Monoclinic Mg4Sn4TeSSe6 from first principles

Mg4Sn4TeSSe6 was built from Cd2Zn2SSe3 (R3m; itself made from CdSe by substitution) by replacing Cd by Mg, then replacing 50% of the S by Te in an ordered pattern, then replacing Zn by Sn.

VASP relaxed the cell in PBEsol, with PBE PAW potentials (Mg, S, Se, Sn_d, Te), a 450 eV cutoff, Gaussian smearing of 0.02 eV. That geometry also served for the hybrid HSE06 (VASP).

Computing times, on virtual CPUs of a shared Intel Xeon server
Method | k-points | One run
PBEsol (VASP) | 6×4×6 | 3.8 min on 12 CPUs
HSE06 (VASP) | 3×2×3 | 7.1 min on 16 CPUs
One run is the wall time to compute the 16-atom cell from scratch, at fixed geometry with those k-points, plus any analysis of its bands, orbitals and charges, which differs between methods.

An atom moved by 1.4 Å as the cell relaxed, so its bonds may not be those that it was built with. The cell's proportions changed by 41% as it relaxed. Spin-orbit coupling is left out of the properties listed below, though the crystal holds Te. The formation energy's elemental references include the S8 molecule.

The crystal is monoclinic (Cm). Its primitive cell in POSCAR format:
Mg4Sn4TeSSe6
1.0
2.104 -3.6443 0
6.1865 3.5717 1.2432
2.0942 -1.2204 14.6731
Te S Sn Se Mg
1 1 4 6 4
Direct
0.541 0.0195 0.9179
0.0368 0.5155 0.9263
0.9851 0.7789 0.0297
0.4879 0.316 0.0241
0.3626 0.8472 0.2748
0.86 0.3344 0.28
0.1617 0.318 0.6766
0.6583 0.7945 0.6834
0.2811 0.0924 0.4378
0.7853 0.5995 0.4293
0.9168 0.0646 0.1665
0.4113 0.5569 0.1773
0.6383 0.1165 0.7234
0.1233 0.6042 0.7534
0.2517 0.4023 0.4966
0.7486 0.8896 0.5027

At 0 K, the machine-learned potential MACE-MPA-0 finds no imaginary vibration in a supercell of 32 atoms.

Band gap (eV): PBEsol gives 0.56, HSE06 gives 1.03
Formation energy (eV/atom): PBEsol gives −0.761
Volume per atom (Å³): PBEsol gives 27.17

In PBEsol the gap is indirect; the valence edge is mainly Se p and Sn s; the conduction edge is mainly Sn p and Se s.